Crystal record: Sn2GeSi3N8 (Cc)

Sn2GeSi3N8 was derived from Ge3Si3N8 (Cc; itself made from Si3N4 by substitution) by replacing 66.7% of the Ge by Sn in an ordered pattern.

The geometry is from r2SCAN (our DFT code, 500 eV cutoff) under symmetry constraints. Single-point runs followed with G0W0@PBEsol (VASP).

Computing times, on virtual CPUs of a shared Intel Xeon server
Method | k-points | One run
r2SCAN (our DFT code) | 4×3×3 | 2.7 min on 2 CPUs
r2SCAN+D3(BJ) (our DFT code) | 4×3×3 | 2.7 min on 1 CPU
MS1 (VASP) | 4×3×3 | not given
revPBE0 (our DFT code) | 3×2×2 | 2.6 min on 8 CPUs
HSE06 (our DFT code) | 3×2×2 | 2.8 min on 8 CPUs
G0W0@PBEsol (VASP) | 2×2×2 | not given
One run is the wall time to compute the 28-atom cell from scratch, at fixed geometry with those k-points, plus any analysis of its bands, orbitals and charges, which differs between methods. Semilocal runs correct the energies, forces and stresses of revPBE0 (our DFT code) and HSE06 (our DFT code) for a coarse k-mesh, and a single run's time leaves them out.

The G0W0@PBEsol gap is rough, as its basis and k-mesh aren't fully converged.

Method | Band gap (eV) | Formation energy (eV/atom) | Volume per atom (Å³) | Mean static permittivity
r2SCAN | 2.47 | −0.560 | 12.66 | 10.0
G0W0@PBEsol | 3.32 | n/a | n/a | n/a

In r2SCAN the gap is nearly direct; the valence edge is mainly N p; the conduction edge is mainly Sn s and N s. In VASP, PBEsol gives a formation energy of −0.572 eV/atom (while in our DFT code it gives −0.529 eV/atom). Local-orbital LDA in the program CP2K disagrees on the formation energy, giving −0.791 eV/atom. revPBE0 typically makes a semiconductor's gap 0.6 eV too wide. The hybrid revPBE0 in our DFT code disagrees on the band gap, giving 4.21 eV.

At 0 K, r2SCAN finds no imaginary vibration at the zone centre. Its r2SCAN energy of mixing from Ge3Si3N8 and Sn3Si3N8 in the Cc structure is −26 meV/atom.

The crystal is monoclinic, Cc (No. 9), with a = 8.336 Å, b = 14.319 Å, c = 5.942 Å, β = 91.5°. Its sites are N 4a (0.283, 0.6566, 0.061), 4a (0.395, 0.0165, 0.032), 4a (0.339, 0.2997, 0.007), 4a (0.482, 0.4918, 0.025), 4a (0.189, 0.4973, 0.277), 4a (0.016, 0.6536, 0.355), 4a (0.138, 0.1768, 0.744), 4a (0.154, 0.1557, 0.267); Si 4a (0.491, 0.0360, 0.301), 4a (0.287, 0.5356, 0.031), 4a (0.196, 0.7065, 0.297); Sn 4a (0.334, 0.2470, 0.325), 4a (0.173, 0.0792, 0.988); Ge 4a (0.022, 0.1334, 0.491).